Computed properties of HfZrMo4O16 (C2)

HfZrMo4O16 was derived from HfMo2O8 (C2/c) by replacing 50% of the Hf by Zr in an ordered pattern.

How was it computed?
Structure relaxed by HSE06 in the program VASP. Relaxed separately: r2SCAN (VASP) and the machine-learned potential MACE-MPA-0.

Computing times, on virtual CPUs of a shared Intel Xeon server
Method | k-points | One run
HSE06 (VASP) | 2×2×2 | 9.4 min on 16 CPUs
r2SCAN (VASP) | 3×3×3 | 5.9 min on 2 CPUs
LAK (VASP) | 3×3×3 | 6.9 min on 2 CPUs
HLE17 (VASP) | 3×3×3 | 32 min on 2 CPUs
HSE03 (VASP) | 2×2×2 | 7.7 min on 16 CPUs
G0W0@r2SCAN (VASP) | 2×2×2 | 22 min on 16 CPUs
evGW@r2SCAN (VASP) | 2×2×2 | 47 min on 16 CPUs
MACE-MPA-0 | n/a | under 1 s on 1 CPU
One run is the wall time to compute the 22-atom cell from scratch, at fixed geometry with those k-points, plus any analysis of its bands, orbitals and charges, which differs between methods. Semilocal runs correct the energies, forces and stresses of HSE06 (VASP) for a coarse k-mesh, and a single run's time leaves them out.

The HSE06 k-mesh is coarse, which can put its gap about 0.1 eV off.

Where are the atoms?
data_HfZrMo4O16
_symmetry_space_group_name_H-M 'C2'
_symmetry_Int_Tables_number 5
_cell_length_a 11.358
_cell_length_b 7.985
_cell_length_c 7.455
_cell_angle_alpha 90
_cell_angle_beta 122.3
_cell_angle_gamma 90
loop_
_atom_site_label
_atom_site_fract_x
_atom_site_fract_y
_atom_site_fract_z
O1 0.0935 0.1133 0.8307
O2 0.0938 0.886 0.3281
O3 0.3732 0.9571 0.0806
O4 0.3733 0.0424 0.5827
O5 0.1486 0.1999 0.537
O6 0.1477 0.8026 0.0352
O7 0.1548 0.1608 0.1884
O8 0.3449 0.3376 0.3119
Mo1 0.215 0.2783 0.0086
Mo2 0.2856 0.2215 0.4923
Zr1 0 0.0199 0.5
Hf1 0 0.9811 0

What does the calculation predict?
Band gap (eV): HSE06 gives 4.39, r2SCAN gives 3.29
Formation energy (eV/atom): HSE06 gives −2.416, r2SCAN gives −2.597
Volume per atom (Å³): HSE06 gives 12.99, r2SCAN gives 12.94, MACE-MPA-0 gives 13.71
Bulk modulus (GPa): MACE-MPA-0 gives 96

In HSE06 the gap is indirect; the valence edge is mainly O p; the conduction edge is mainly Mo d. evGW@r2SCAN tends to overestimate gaps. The self-consistent evGW@r2SCAN in the program VASP gives a band gap of 5.32 eV.

What is known of its stability?
At 0 K, MACE-MPA-0 finds no imaginary vibration at the zone centre.